Trigonal InGa5As5Sb from first principles

InGa5As5Sb was built from InGa5P5Sb (P3m1; itself made from GaP by substitution) by replacing P by As.

How was it computed?
VASP relaxed the cell in LDA, with PBE PAW potentials (Ga_d, As, In_d, Sb), a 520 eV cutoff, Gaussian smearing of 0.1 eV. That geometry also served for the hybrid HSE06 (VASP). A copy was also relaxed with the machine-learned potential MACE-MPA-0.

Computing times, on virtual CPUs of a shared server
Method | k-points | One run
LDA (VASP) | 7×7×1 | not given
r2SCAN (GPAW) | 7×7×1 | 4.8 min on 4 CPUs
HSE06 (VASP) | 4×4×1 | not given
MACE-MPA-0 | n/a | under 1 s on 1 CPU
One run is the wall time to compute the 12-atom cell from scratch, at fixed geometry with those k-points, plus any analysis of its bands, orbitals and charges, which differs between methods.

Where are the atoms?
data_InGa5As5Sb
_symmetry_space_group_name_H-M 'P3m1'
_symmetry_Int_Tables_number 156
_cell_length_a 4.058
_cell_length_b 4.058
_cell_length_c 20.144
_cell_angle_alpha 90
_cell_angle_beta 90
_cell_angle_gamma 120
loop_
_atom_site_label
_atom_site_fract_x
_atom_site_fract_y
_atom_site_fract_z
As1 0.6667 0.3333 0.2964
As2 0.6667 0.3333 0.616
As3 0.3333 0.6667 0.4567
As4 0.6667 0.3333 0.9562
As5 0.3333 0.6667 0.7959
Ga1 0.6667 0.3333 0.1759
Ga2 0.3333 0.6667 0.9947
Ga3 0.6667 0.3333 0.4953
Ga4 0.3333 0.6667 0.3353
Ga5 0.6667 0.3333 0.8344
In1 0.3333 0.6667 0.6661
Sb1 0.3333 0.6667 0.1252

What does the calculation predict?
Band gap (eV): LDA gives 0.00, HSE06 gives 0.45
Formation energy (eV/atom): LDA gives −0.223, MACE-MPA-0 gives −0.275
Volume per atom (Å³): LDA gives 23.94, MACE-MPA-0 gives 25.78
Bulk modulus (GPa): MACE-MPA-0 gives 53

It has no band gap in LDA.

What is known of its stability?
At 0 K, MACE-MPA-0 finds no imaginary vibration in a supercell of 48 atoms.